Crystal record: LuScSi2O7 (C2/c)

LuScSi2O7 was derived from LuScSi2O7 (C2; itself made from Lu2Si2O7 by substitution) by rearranging the Sc and Lu atoms into a pattern of space group C2.

How was it computed?
VASP relaxed the cell in r2SCAN, with PBE PAW potentials (O, Si, Sc_sv, Lu), a 520 eV cutoff, Gaussian smearing of 0.02 eV. That geometry also served for the hybrid HSE06 (VASP). A copy was also relaxed with PBEsol (VASP).

Computing times, on virtual CPUs of a shared Intel Xeon server
Method | k-points | One run
r2SCAN (VASP) | 3×3×3 | not given
r2SCAN (GPAW) | 3×3×3 | 44 min on 8 CPUs
PBEsol (VASP) | 3×3×3 | not given
mBJ (VASP) | 3×3×3 | not given
HSE06 (VASP) | 2×2×2 | not given
One run is the wall time to compute the 22-atom cell from scratch, at fixed geometry with those k-points, plus any analysis of its bands, orbitals and charges, which differs between methods.

Where are the atoms?
data_LuScSi2O7
_symmetry_space_group_name_H-M 'C2/c'
_symmetry_Int_Tables_number 15
_cell_length_a 10.284
_cell_length_b 8.699
_cell_length_c 6.657
_cell_angle_alpha 90
_cell_angle_beta 116.61
_cell_angle_gamma 90
loop_
_atom_site_label
_atom_site_fract_x
_atom_site_fract_y
_atom_site_fract_z
O1 0.1083 0.0989 0.6217
O2 0.1081 0.5932 0.1233
O3 0.25 0.25 0
O4 0.1413 0.257 0.2802
Si1 0.2952 0.2485 0.2664
Sc1 0 0.441 0.25
Lu1 0 0.059 0.25

What does the calculation predict?
Property | r2SCAN | HSE06 | PBEsol
Band gap (eV) | 4.99 | 6.48 | 4.47
Formation energy (eV/atom) | −3.489 | n/a | −3.278
Volume per atom (Å³) | 12.10 | n/a | 12.05
Harmonic-mean electron mass (m_e) | 2.898 | n/a | 2.638
Harmonic-mean hole mass (m_e) | n/a | n/a | 2.91

In r2SCAN the gap is nearly direct in this ordered cell; the valence edge is mainly O p; the conduction edge is mainly Sc d.

What is known of its stability?
At 0 K, the machine-learned potential SevenNet-0 finds no imaginary vibration at the zone centre. In r2SCAN another ordering, of space group C2, lies 10 meV/atom lower.